Tetragonal KNa2Ni2F7 from first principles

The starting structure is that of RbK2Mn2F7 (I4/mmm), with Mn replaced by Ni, K replaced by Na, and Rb replaced by K.

Method
VASP relaxed the atoms and the lattice in PBE+U, with PBE PAW potentials (F, Na_pv, K_sv, Ni_pv), a 520 eV cutoff, Gaussian smearing of 0.05 eV, U = 6.2 eV on Ni d and 4×4×4 k-points along the computed cell's own vectors. r2SCAN was run once at that geometry, with no U, from the same starting spins. The spins are collinear and spin–orbit coupling is left out, so no moment has an orbital part. An atom's moment is the part within a sphere round it, so the atoms' moments needn't add up to the cell's. In a test, such moments on V to Ni lay typically 0.2 to 0.4 μB from measured ordered moments. In a test, a search of spin orders like the one below ended with antiparallel spins for three in four known antiferromagnets, and with parallel ones for seven in eight ferromagnets.

Computing times, on virtual CPUs of a shared server
Method | k-points | Work | Runs | Total CPU time
PBE+U (VASP) | 4×4×4 | 1 cell of 24 atoms, relaxed | 8 | 3.6 h
r2SCAN (VASP) | 4×4×4 | 1 cell of 24 atoms, fixed geometry | 1 | 71 min
A total includes any relaxation, mostly from another method's geometry, and further runs for band edges, spin states, other properties or references, whose cells and meshes can differ.

A machine-learned potential finds that the relaxed structure, once disturbed, distorts and gains about 12 meV per atom or more. The PBE+U formation energy is against the pure elements, each relaxed by the same method but with no U on Ni. It includes the fitted corrections of Wang et al. (2021) that the Materials Project uses: −0.462 eV for each F and −2.541 eV for each Ni. In a test on known compounds, such values lay typically 0.05 eV per atom from measured enthalpies, and over 0.18 in one case of ten. It doesn't show whether the crystal is stable against other compounds.

Results
Net spin moment of the 24-atom cell: PBE+U gives 0.00 μB, r2SCAN gives 0.00 μB
Formation energy: PBE+U gives −2.674 eV/atom
Volume: PBE+U gives 13.37 Å³ per atom

In PBE+U the state given has antiparallel spins that cancel, and a gap at the computed k-points. Its spins started with sizes of 3 μB on Ni. The cell was doubled to hold this order. The crystal was first relaxed from a start with parallel spins, and two other patterns of signs were then tried at that geometry. The lower lay 40 meV per atom of Ni below the first state, so it was relaxed in its turn and is the one given. The first had parallel spins, with a net moment of 8.00 μB for this cell. An order that wasn't tried may lie lower. The relaxation kept the symmetry of the atoms and their starting spins. Any distortions of under 0.02 Å were then averaged out.

Structure
The crystal is tetragonal (I4/mmm). Its 24-atom cell in extended XYZ format, in Å:
24
Lattice="4.02 4.02 0 -4.02 4.02 0 -2.01 2.01 9.9274" pbc="T T T"
F -2.01 8.04 7.863
F -4.02 6.03 7.863
F 0 4.02 4.034
F -2.01 6.03 5.893
F 0 0 0
F 2.01 4.02 2.065
F 0 2.01 2.065
F -2.01 4.02 7.863
F 0 6.03 7.863
F -4.02 4.02 4.034
F -2.01 2.01 5.893
F 0 4.02 0
F -2.01 4.02 2.065
F 0 6.03 2.065
Na 0 4.02 6.226
Na -2.01 6.03 3.701
Na -4.02 4.02 6.226
Na -2.01 2.01 3.701
K 2.01 2.01 0
K -2.01 2.01 0
Ni -2.01 6.03 7.863
Ni 0 4.02 2.064
Ni -2.01 2.01 7.863
Ni -4.02 4.02 2.064

Spin moments in μB, in the same order of atoms:
PBE+U: 0.00 0.00 −0.03 0.03 0.00 0.00 0.00 0.00 0.00 0.03 −0.03 0.00 0.00 0.00 0.00 0.00 0.00 0.00 0.00 0.00 1.82 −1.82 −1.82 1.82
r2SCAN: 0.00 0.00 −0.04 0.04 0.00 0.00 0.00 0.00 0.00 0.04 −0.04 0.00 0.00 0.00 0.00 0.00 0.00 0.00 0.00 0.00 1.72 −1.72 −1.72 1.72